Ga4Al6P5Sb5 (Cm)

The starting structure is that of InGa4Sb5 (R3m), with half of the Ga replaced by Al and In replaced by Al and half of the Sb replaced by P in one ordered arrangement.

Structure relaxed by HSE06 in our DFT code. Relaxed separately: the machine-learned potential MACE-MPA-0 and PBEsol (our DFT code).

Computing times, on virtual CPUs of a shared AMD EPYC server
Method | k-points | One run
HSE06 (our DFT code) | 5×3×5 | 2.5 min on 8 CPUs
PBEsol (our DFT code) | 5×3×5 | 2.1 min on 1 CPU
r2SCAN (our DFT code) | 5×3×5 | 2.7 min on 2 CPUs
r2SCAN-L (VASP) | 5×3×5 | not given
HSE12s (our DFT code) | 3×2×3 | 2.2 min on 2 CPUs
MACE-MPA-0 | n/a | under 1 s on 1 CPU
One run is the wall time to compute the 20-atom cell from scratch, at fixed geometry with those k-points, plus any analysis of its bands, orbitals and charges, which differs between methods. Semilocal runs correct the energies, forces and stresses of HSE12s (our DFT code) for a coarse k-mesh, and a single run's time leaves them out.

The formation energy's elemental references include orthorhombic P. The hardness isn't simulated, but is estimated as 0.151 times the shear modulus, by Teter's empirical rule. In tests on known covalent crystals, that was typically within 20% of the measured hardness, and at times 50% off. It leaves out the hardening of real samples by alloying, dopants and other defects.

Method | Formation energy (eV/atom) | Bulk modulus (GPa) | Vickers hardness estimate (GPa) | Shear modulus (GPa)
HSE06 | −0.364 | n/a | n/a | n/a
MACE-MPA-0 | −0.276 | 64 | 4.7 | 31
PBEsol | −0.224 | 64 | 5.2 | 34

mBJ in the program VASP has no result, as it failed a test of convergence.

At 0 K, PBEsol finds no imaginary vibration at the zone centre.

The crystal is monoclinic (Cm). Its primitive cell in extended XYZ format, in Å:
20
Lattice="0 4.1168 0 -0.5065 0 7.1035 16.8201 -2.0584 0.0022" pbc="T T T"
Al 13.443 2.058 1.953
Al 9.945 0 0.572
Al 6.624 0 2.688
Al 2.951 2.058 1.393
Al 6.326 2.058 6.536
Al 2.826 0 4.97
P 7.553 0 0.489
P 0.591 2.058 1.216
P 13.854 2.058 6.885
P 10.632 0 5.593
P 0.469 0 4.813
Ga -0.135 2.058 3.586
Ga 16.267 2.058 7.082
Ga 13.027 0 5.846
Ga 10.013 2.058 4.427
Sb 14.086 0 3.419
Sb 10.823 2.058 1.917
Sb 3.944 0 2.628
Sb 7.393 2.058 4.122
Sb 3.714 2.058 6.249